BaSn2Sb2 (P-3m1)

BaSn2Sb2 was built from BaMg2Sb2 (P-3m1) by replacing Mg by Sn.

How was it computed?
The geometry is from PBEsol (VASP, 520 eV cutoff) under symmetry constraints. Values from the machine-learned potential PET-MAD-S 1.6 follow a separate relaxation.

Computing times, on virtual CPUs of a shared Intel Xeon server
Method | k-points | One run
PBEsol (VASP) | 9×9×5 | 1.9 min on 1 CPU
PET-MAD-S 1.6 | n/a | under 1 s on 1 CPU
One run is the wall time to compute the 5-atom cell from scratch, at fixed geometry with those k-points, plus any analysis of its bands, orbitals and charges, which differs between methods.

The cell's proportions changed by 33% as it relaxed. A machine-learned potential finds that this structure, once disturbed, distorts and gains at least 24 meV per atom. The density of states is a broadened average over interpolated bands, and can be 20% or more from the value at the Fermi level itself.

Where are the atoms?
data_BaSn2Sb2
_symmetry_space_group_name_H-M 'P-3m1'
_symmetry_Int_Tables_number 164
_cell_length_a 5.364
_cell_length_b 5.364
_cell_length_c 6.817
_cell_angle_alpha 90
_cell_angle_beta 90
_cell_angle_gamma 120
loop_
_atom_site_label
_atom_site_fract_x
_atom_site_fract_y
_atom_site_fract_z
Sn1 0.6667 0.3333 0.3108
Sb1 0.3333 0.6667 0.2611
Ba1 0 0 0

What does the calculation predict?
Property | PBEsol | PET-MAD-S 1.6
Formation energy (eV/atom) | −0.369 | −0.430
Volume per atom (Å³) | 33.98 | 35.50
Density of states at E_F (states/eV per atom) | 0.63 | n/a
Highest phonon at Γ (cm⁻¹) | n/a | 134

It has no band gap in PBEsol, and the states at the Fermi level are mainly Sn p and Sb p.

What is known of its stability?
At 0 K, PBEsol in the program Quantum ESPRESSO finds almost no stiffness against one strain.